Mn4TiSnO8 (I-4m2)

The starting structure is that of Ni4TiGeO8 (F-43m), with Ni replaced by Mn, and Ge replaced by Sn.

Method
VASP relaxed the atoms and the lattice in PBE+U, with PBE PAW potentials (O, Ti_pv, Mn_pv, Sn_d), a 520 eV cutoff, Gaussian smearing of 0.05 eV, U = 3.9 eV on Mn d and 5×5×5 k-points along the computed cell's own vectors. r2SCAN was run once at that geometry, with no U, from the same starting spins. The spins are collinear and spin–orbit coupling is left out, so no moment has an orbital part. An atom's moment is the part within a sphere round it, so the atoms' moments needn't add up to the cell's. In a test, such moments on V to Ni lay typically 0.2 to 0.4 μB from measured ordered moments. In a test, a search of spin orders like the one below ended with antiparallel spins for three in four known antiferromagnets, and with parallel ones for seven in eight ferromagnets.

Computing times, on virtual CPUs of a shared Intel Xeon server
Method | k-points | Work | Runs | Total CPU time
PBE+U (VASP) | 5×5×5 | 1 cell of 14 atoms, relaxed | 7 | 2 h
r2SCAN (VASP) | 5×5×5 | 1 cell of 14 atoms, fixed geometry | 1 | 23 min
A total includes any relaxation, mostly from another method's geometry, and further runs for band edges, spin states, other properties or references, whose cells and meshes can differ.

The relaxed crystal lies within 0.1 Å of the higher symmetry F-43m. In a test of crystals so near a higher symmetry, about one in twenty had stopped over 1 meV per atom short of its minimum. The PBE+U formation energy is against the pure elements, each relaxed by the same method but with no U on Mn. It includes the fitted corrections of Wang et al. (2021) that the Materials Project uses: −0.687 eV for each O and −1.668 eV for each Mn. In a test on known compounds, such values lay typically 0.05 eV per atom from measured enthalpies, and over 0.18 in one case of ten. It doesn't show whether the crystal is stable against other compounds.

Structure
The crystal is tetragonal (I-4m2). Its 14-atom cell in JSON:
{"lattice_angstrom": [[0.0, 4.4362, 4.4362], [4.4209, 0.0, 4.4362], [4.4209, 4.4362, 0.0]], "species": ["O", "O", "O", "O", "O", "O", "O", "O", "Ti", "Mn", "Mn", "Mn", "Mn", "Sn"], "fractional": [[0.6349, 0.1212, 0.1212], [0.1228, 0.1212, 0.1212], [0.1212, 0.6349, 0.1228], [0.1212, 0.1228, 0.6349], [0.1403, 0.6203, 0.6203], [0.6192, 0.6203, 0.6203], [0.6203, 0.1403, 0.6192], [0.6203, 0.6192, 0.1403], [0.0, 0.0, 0.0], [0.8781, 0.3736, 0.3736], [0.3747, 0.3736, 0.3736], [0.3736, 0.8781, 0.3747], [0.3736, 0.3747, 0.8781], [0.75, 0.75, 0.75]]}

Spin moments in μB, in the same order of atoms:
PBE+U: −0.01 −0.01 0.01 0.01 −0.02 −0.02 0.02 0.02 0.00 4.59 4.59 −4.59 −4.59 0.00
r2SCAN: −0.02 −0.02 0.02 0.02 −0.03 −0.03 0.03 0.03 0.00 4.49 4.49 −4.49 −4.49 0.00

Results
Property | Method and value
Net spin moment of the 14-atom cell | PBE+U gives 0.00 μB, r2SCAN gives 0.00 μB
Formation energy | PBE+U gives −2.338 eV/atom
Volume | PBE+U gives 12.43 Å³ per atom

In PBE+U the state given has antiparallel spins that cancel, and a gap at the computed k-points. Its spins started with sizes of 5 μB on Mn. The crystal was first relaxed from a start with parallel spins, and two other patterns of signs were then tried at that geometry. The lower lay 37 meV per atom of Mn below the first state, so it was relaxed in its turn and is the one given. The first had parallel spins, with a net moment of 20.00 μB for this cell. An order that wasn't tried may lie lower. The relaxation kept the symmetry of the atoms and their starting spins. Any distortions of under 0.02 Å were then averaged out. The crystal started in the space group F-43m and ended in I-4m2. That change may belong to this one state at 0 K, and need not be seen in a sample.